Crystal record: W3MoSe6Te2 (P-6m2)

The starting structure is that of WSe2 (P6_3/mmc), with 1/4 of the W replaced by Mo and 1/4 of the Se replaced by Te in one ordered arrangement.

Method
The geometry is from rev-vdW-DF2 (VASP, 450 eV cutoff) under symmetry constraints. Single-point runs followed with the hybrid HSE06 (VASP).

Computing times, on virtual CPUs of a shared server
Method | k-points | One run
rev-vdW-DF2 (VASP) | 11×11×1 | not given
r2SCAN (GPAW) | 11×11×1 | 6.4 min on 4 CPUs
HSE06 (VASP) | 6×6×1 | not given
One run is the wall time to compute the 12-atom cell from scratch, at fixed geometry with those k-points, plus any analysis of its bands, orbitals and charges, which differs between methods.

Spin-orbit coupling is left out of the properties listed below, though the crystal holds Te and W.

Structure
The crystal is hexagonal (P-6m2). Its primitive cell in POSCAR format:
W3MoSe6Te2
1.0
1.6799 -2.9097 0
1.6799 2.9097 0
0 0 26.6478
Se Mo Te W
6 1 2 3
Direct
0.6667 0.3333 0.0622
0.6667 0.3333 0.9378
0.3333 0.6667 0.681
0.6667 0.3333 0.5625
0.3333 0.6667 0.319
0.6667 0.3333 0.4375
0.3333 0.6667 0
0.3333 0.6667 0.8146
0.3333 0.6667 0.1854
0.6667 0.3333 0.7431
0.3333 0.6667 0.5
0.6667 0.3333 0.2569

Mo has 6 Se at 2.55 Å.

Properties
Property | rev-vdW-DF2 | HSE06
Band gap (eV) | 0.23 | 0.57
Formation energy (eV/atom) | −0.437 | n/a
Volume per atom (Å³) | 21.71 | n/a